Relaxed structures: ZrN

In ZrN, every Zr atom was replaced by Nb or Ta. Each began in the structure of ZrN, and the atoms and the lattice relaxed within its symmetry.

ZrN (P63/mmc), relaxed in rev-vdW-DF2 (VASP):
{"group": "P6_3/mmc", "cell": {"a": 3.18, "c": 5.48}, "sites": [["N", "2a", 0, 0, 0], ["Zr", "2c", "1/3", "2/3", 0.25]]}

TaN (P63/mmc), relaxed in rev-vdW-DF2 (VASP):
{"group": "P6_3/mmc", "cell": {"a": 2.958, "c": 5.621}, "sites": [["N", "2a", 0, 0, 0], ["Ta", "2c", "1/3", "2/3", 0.25]]}

TaN (P63/mmc), relaxed in PBE (CP2K):
{"group": "P6_3/mmc", "cell": {"a": 2.955, "c": 5.6}, "sites": [["N", "2a", 0, 0, 0], ["Ta", "2c", "1/3", "2/3", 0.25]]}

TaN (P63/mmc), held on the lattice of ZrN, relaxed in PBEsol (GPAW):
{"group": "P6_3/mmc", "cell": {"a": 3.158, "c": 5.429}, "sites": [["N", "2a", 0, 0, 0], ["Ta", "2c", "1/3", "2/3", 0.25]]}
